Relaxed structures: Ir7Al

One point defect at a time was put into Ir7Al: Al vacancy; Ir-on-Al antisite; Ir vacancy (next to 12 Ir). The perfect cell has 32 atoms. Its lattice was held, and the atoms relaxed.

Ir7Al (Fm-3m), relaxed in optPBE-vdW (VASP):
{"group": "Fm-3m", "cell": {"a": 7.761}, "sites": [["Al", "4b", 0, 0, 0.5], ["Ir", "4a", 0, 0, 0], ["Ir", "24d", 0, 0.25, 0.25]]}

A neutral Al vacancy in Ir7Al (Fm-3m), 32-atom cell, relaxed in r2SCAN (our DFT code):
{"group": "Pm-3m", "cell": {"a": 7.669}, "sites": [["Al", "3d", 0, 0, 0.5], ["Ir", "1a", 0, 0, 0], ["Ir", "3c", 0, 0.5, 0.5], ["Ir", "12i", 0, 0.2499, 0.2499], ["Ir", "12j", 0.2523, 0.2523, 0.5]]}

A neutral Al vacancy in Ir7Al (Fm-3m), 32-atom cell, relaxed in PBEsol (our DFT code):
{"group": "Pm-3m", "cell": {"a": 7.644}, "sites": [["Al", "3d", 0, 0, 0.5], ["Ir", "1a", 0, 0, 0], ["Ir", "3c", 0, 0.5, 0.5], ["Ir", "12i", 0, 0.25, 0.25], ["Ir", "12j", 0.2528, 0.2528, 0.5]]}

A neutral Al vacancy in Ir7Al (Fm-3m), 32-atom cell, relaxed in optPBE-vdW (VASP):
{"group": "Pm-3m", "cell": {"a": 7.761}, "sites": [["Al", "3d", 0, 0, 0.5], ["Ir", "1a", 0, 0, 0], ["Ir", "3c", 0, 0.5, 0.5], ["Ir", "12i", 0, 0.2499, 0.2499], ["Ir", "12j", 0.2525, 0.2525, 0.5]]}

A neutral Ir-on-Al antisite in Ir7Al (Fm-3m), 32-atom cell, relaxed in r2SCAN (our DFT code):
{"group": "Pm-3m", "cell": {"a": 7.669}, "sites": [["Al", "3d", 0, 0, 0.5], ["Ir", "1a", 0, 0, 0], ["Ir", "1b", 0.5, 0.5, 0.5], ["Ir", "3c", 0, 0.5, 0.5], ["Ir", "12i", 0, 0.2504, 0.2504], ["Ir", "12j", 0.2507, 0.2507, 0.5]]}

A neutral Ir-on-Al antisite in Ir7Al (Fm-3m), 32-atom cell, relaxed in PBEsol (our DFT code):
{"group": "Pm-3m", "cell": {"a": 7.644}, "sites": [["Al", "3d", 0, 0, 0.5], ["Ir", "1a", 0, 0, 0], ["Ir", "1b", 0.5, 0.5, 0.5], ["Ir", "3c", 0, 0.5, 0.5], ["Ir", "12i", 0, 0.2504, 0.2504], ["Ir", "12j", 0.251, 0.251, 0.5]]}

A neutral Ir-on-Al antisite in Ir7Al (Fm-3m), 32-atom cell, relaxed in optPBE-vdW (VASP):
{"group": "Pm-3m", "cell": {"a": 7.761}, "sites": [["Al", "3d", 0, 0, 0.5], ["Ir", "1a", 0, 0, 0], ["Ir", "1b", 0.5, 0.5, 0.5], ["Ir", "3c", 0, 0.5, 0.5], ["Ir", "12i", 0, 0.2504, 0.2504], ["Ir", "12j", 0.2505, 0.2505, 0.5]]}

A neutral Ir vacancy (next to 12 Ir) in Ir7Al (Fm-3m), 32-atom cell, relaxed in r2SCAN (our DFT code):
{"group": "Pm-3m", "cell": {"a": 7.669}, "sites": [["Al", "1b", 0.5, 0.5, 0.5], ["Al", "3d", 0, 0, 0.5], ["Ir", "3c", 0, 0.5, 0.5], ["Ir", "12i", 0, 0.2498, 0.2498], ["Ir", "12j", 0.2496, 0.2496, 0.5]]}

A neutral Ir vacancy (next to 12 Ir) in Ir7Al (Fm-3m), 32-atom cell, relaxed in PBEsol (our DFT code):
{"group": "Pm-3m", "cell": {"a": 7.644}, "sites": [["Al", "1b", 0.5, 0.5, 0.5], ["Al", "3d", 0, 0, 0.5], ["Ir", "3c", 0, 0.5, 0.5], ["Ir", "12i", 0, 0.2495, 0.2495], ["Ir", "12j", 0.2497, 0.2497, 0.5]]}

A neutral Ir vacancy (next to 12 Ir) in Ir7Al (Fm-3m), 32-atom cell, relaxed in optPBE-vdW (VASP):
{"group": "Pm-3m", "cell": {"a": 7.761}, "sites": [["Al", "1b", 0.5, 0.5, 0.5], ["Al", "3d", 0, 0, 0.5], ["Ir", "3c", 0, 0.5, 0.5], ["Ir", "12i", 0, 0.2492, 0.2492], ["Ir", "12j", 0.2497, 0.2497, 0.5]]}
